Computed properties of In3Lu4Ga (P4/mmm)

This crystal was modelled from Mg3Y4Ga (P4/mmm) by replacing Y by Lu, then replacing Mg by In.

VASP relaxed the cell in r2SCAN, with PBE PAW potentials (Ga_d, In_d, Lu), a 500 eV cutoff, Gaussian smearing of 0.1 eV. A copy was also relaxed with PBEsol (VASP), the machine-learned potential PET-OMAD-S and OFR2 (VASP).

Computing times, on virtual CPUs of a shared AMD EPYC server
Method | k-points | One run
r2SCAN (VASP) | 11×11×3 | 4 min on 12 CPUs
PBEsol (VASP) | 11×11×3 | 4.1 min on 2 CPUs
OFR2 (VASP) | 11×11×3 | 2.3 min on 8 CPUs
PET-OMAD-S | n/a | under 1 s on 1 CPU
One run is the wall time to compute the 8-atom cell from scratch, at fixed geometry with those k-points, plus any analysis of its bands, orbitals and charges, which differs between methods.

The cell's proportions changed by 25% as it relaxed. Optical values are for the mean permittivity over polarisations, from direct transitions, broadened by 0.1 eV or more, and lack excitons, local fields and phonons. They have a k-mesh of their own (16×16×4), which can leave them a few per cent off. Free electrons have Gaussian fillings of 0.2 eV here, and an assumed damping of 0.1 eV. In tests on known metals, the reflectance of orange or red light was typically 5 points off, but up to 30 in coloured ones such as copper and gold. In tests on known crystals, the index and extinction at 193 nm were typically 0.1 off, and at times 0.6. OFR2 is an orbital-free form of r2SCAN, made for metals, which takes the density's Laplacian in place of the kinetic energy density. The density of states is a broadened average over interpolated bands, and can be 20% or more from the value at the Fermi level itself.

The crystal is tetragonal (P4/mmm). Its primitive cell in extended XYZ format, in Å:
8
Lattice="-3.3343 0 0 0 -3.3343 0 0 0 17.0651" pbc="T T T"
In -1.667 -1.667 0
In -1.667 -1.667 4.391
In -1.667 -1.667 12.674
Ga -1.667 -1.667 8.533
Lu 0 0 2.193
Lu 0 0 14.873
Lu 0 0 6.641
Lu 0 0 10.424

Property | r2SCAN | PBEsol | PET-OMAD-S | OFR2
Formation energy (eV/atom) | −0.525 | −0.470 | −0.536 | n/a
Volume per atom (Å³) | 23.72 | 22.97 | 23.23 | 23.08
Reflectance at 589 nm (%) | 51.8 | 54.8 | n/a | 53.6
Refractive index at 589 nm | 3.20 | 3.07 | n/a | 3.22
Extinction coefficient at 193 nm | 2.20 | 2.22 | n/a | 2.20
Bulk modulus (GPa) | n/a | n/a | 67 | n/a
Density of states at E_F (states/eV per atom) | 0.64 | 0.71 | n/a | 0.68

It has no band gap in r2SCAN, and the states at the Fermi level are mainly Lu d.

At 0 K, PET-OMAD-S finds no imaginary vibration in a supercell of 32 atoms.